Relaxed structures: BaCuZnAl

In BaCuZnAl, every Al atom was replaced by Ga, In or Sn. Each began in the structure of BaCuZnAl, and the atoms and the lattice relaxed within its symmetry.

BaCuZnAl (R3m), relaxed in PBEsol+D3(BJ) (GPAW):
{"group": "R3m", "cell": {"a": 4.268, "c": 16.97}, "sites": [["Al", "3a", 0, 0, 0.5089], ["Ba", "3a", 0, 0, 0.0003], ["Cu", "3a", 0, 0, 0.1877], ["Zn", "3a", 0, 0, 0.8084]]}

BaCuZnAl (R3m), relaxed in r2SCAN+SOC (our DFT code):
{"group": "R3m", "cell": {"a": 4.346, "c": 17.607}, "sites": [["Al", "3a", 0, 0, 0.4923], ["Ba", "3a", 0, 0, 0.9995], ["Cu", "3a", 0, 0, 0.8149], ["Zn", "3a", 0, 0, 0.188]]}

BaCuZnAl (R3m), relaxed in HSE03 (our DFT code):
{"group": "R3m", "cell": {"a": 4.411, "c": 17.62}, "sites": [["Al", "3a", 0, 0, 0.4925], ["Ba", "3a", 0, 0, 0.9996], ["Cu", "3a", 0, 0, 0.8144], ["Zn", "3a", 0, 0, 0.1882]]}

BaCuZnGa (R3m), relaxed in PBEsol (our DFT code):
{"group": "R3m", "cell": {"a": 4.273, "c": 17.255}, "sites": [["Ba", "3a", 0, 0, 0.9987], ["Cu", "3a", 0, 0, 0.1858], ["Ga", "3a", 0, 0, 0.5136], ["Zn", "3a", 0, 0, 0.8073]]}

BaCuZnGa (R3m), relaxed in r2SCAN+SOC (our DFT code):
{"group": "R3m", "cell": {"a": 4.31, "c": 17.524}, "sites": [["Ba", "3a", 0, 0, 0.001], ["Cu", "3a", 0, 0, 0.8147], ["Ga", "3a", 0, 0, 0.4878], ["Zn", "3a", 0, 0, 0.1911]]}

BaCuZnGa (R3m), relaxed in HSE06 (our DFT code):
{"group": "R3m", "cell": {"a": 4.39, "c": 17.483}, "sites": [["Ba", "3a", 0, 0, 0.0009], ["Cu", "3a", 0, 0, 0.8137], ["Ga", "3a", 0, 0, 0.49], ["Zn", "3a", 0, 0, 0.19]]}

BaCuZnIn (R3m), relaxed in r2SCAN (our DFT code):
{"group": "R3m", "cell": {"a": 4.556, "c": 17.526}, "sites": [["Ba", "3a", 0, 0, 0.9993], ["Cu", "3a", 0, 0, 0.8139], ["In", "3a", 0, 0, 0.4871], ["Zn", "3a", 0, 0, 0.1944]]}

BaCuZnIn (R3m), relaxed in PBEsol (our DFT code):
{"group": "R3m", "cell": {"a": 4.518, "c": 17.147}, "sites": [["Ba", "3a", 0, 0, 0.0005], ["Cu", "3a", 0, 0, 0.1866], ["In", "3a", 0, 0, 0.5143], ["Zn", "3a", 0, 0, 0.804]]}

BaCuZnIn (R3m), relaxed in r2SCAN+SOC (our DFT code):
{"group": "R3m", "cell": {"a": 4.556, "c": 17.501}, "sites": [["Ba", "3a", 0, 0, 0.9993], ["Cu", "3a", 0, 0, 0.8138], ["In", "3a", 0, 0, 0.4873], ["Zn", "3a", 0, 0, 0.1942]]}

BaCuZnIn (R3m), relaxed in HSE06 (our DFT code):
{"group": "R3m", "cell": {"a": 4.622, "c": 17.482}, "sites": [["Ba", "3a", 0, 0, 0.9993], ["Cu", "3a", 0, 0, 0.8109], ["In", "3a", 0, 0, 0.4913], ["Zn", "3a", 0, 0, 0.1931]]}

BaCuZnSn (R3m), relaxed in PBEsol (our DFT code):
{"group": "R3m", "cell": {"a": 4.474, "c": 17.372}, "sites": [["Ba", "3a", 0, 0, 0.9977], ["Cu", "3a", 0, 0, 0.8131], ["Sn", "3a", 0, 0, 0.4778], ["Zn", "3a", 0, 0, 0.206]]}

BaCuZnSn (R3m), relaxed in PBEsol+D3(BJ) (GPAW):
{"group": "R3m", "cell": {"a": 4.435, "c": 16.783}, "sites": [["Ba", "3a", 0, 0, 0.9979], ["Cu", "3a", 0, 0, 0.8073], ["Sn", "3a", 0, 0, 0.4823], ["Zn", "3a", 0, 0, 0.2071]]}

BaCuZnSn (R3m), relaxed in r2SCAN+SOC (our DFT code):
{"group": "R3m", "cell": {"a": 4.506, "c": 17.776}, "sites": [["Ba", "3a", 0, 0, 0.0025], ["Cu", "3a", 0, 0, 0.1861], ["Sn", "3a", 0, 0, 0.5219], ["Zn", "3a", 0, 0, 0.7949]]}

BaCuZnSn (R3m), relaxed in HSE03 (our DFT code):
{"group": "R3m", "cell": {"a": 4.597, "c": 17.353}, "sites": [["Ba", "3a", 0, 0, 0.0019], ["Cu", "3a", 0, 0, 0.1908], ["Sn", "3a", 0, 0, 0.517], ["Zn", "3a", 0, 0, 0.7956]]}

BaCuZnSn (R3m), relaxed in HSE06 (our DFT code):
{"group": "R3m", "cell": {"a": 4.589, "c": 17.361}, "sites": [["Ba", "3a", 0, 0, 0.002], ["Cu", "3a", 0, 0, 0.1905], ["Sn", "3a", 0, 0, 0.5172], ["Zn", "3a", 0, 0, 0.7957]]}

BaCuZnSn (R3m), held on the lattice of BaCuZnAl, relaxed in r2SCAN (our DFT code):
{"group": "R3m", "cell": {"a": 4.346, "c": 17.614}, "sites": [["Ba", "3a", 0, 0, 0.0023], ["Cu", "3a", 0, 0, 0.1835], ["Sn", "3a", 0, 0, 0.5251], ["Zn", "3a", 0, 0, 0.7945]]}

BaCuZnSn (R3m), held on the lattice of BaCuZnAl, relaxed in PBEsol (our DFT code):
{"group": "R3m", "cell": {"a": 4.31, "c": 17.317}, "sites": [["Ba", "3a", 0, 0, 0.9979], ["Cu", "3a", 0, 0, 0.8177], ["Sn", "3a", 0, 0, 0.4729], ["Zn", "3a", 0, 0, 0.2061]]}

BaCuZnSn (R3m), held on the lattice of BaCuZnAl, relaxed in r2SCAN+SOC (our DFT code):
{"group": "R3m", "cell": {"a": 4.346, "c": 17.606}, "sites": [["Ba", "3a", 0, 0, 0.0023], ["Cu", "3a", 0, 0, 0.1834], ["Sn", "3a", 0, 0, 0.5251], ["Zn", "3a", 0, 0, 0.7946]]}

BaCuZnSn (R3m), held on the lattice of BaCuZnAl, relaxed in HSE06 (our DFT code):
{"group": "R3m", "cell": {"a": 4.411, "c": 17.608}, "sites": [["Ba", "3a", 0, 0, 0.002], ["Cu", "3a", 0, 0, 0.1866], ["Sn", "3a", 0, 0, 0.5244], ["Zn", "3a", 0, 0, 0.7924]]}
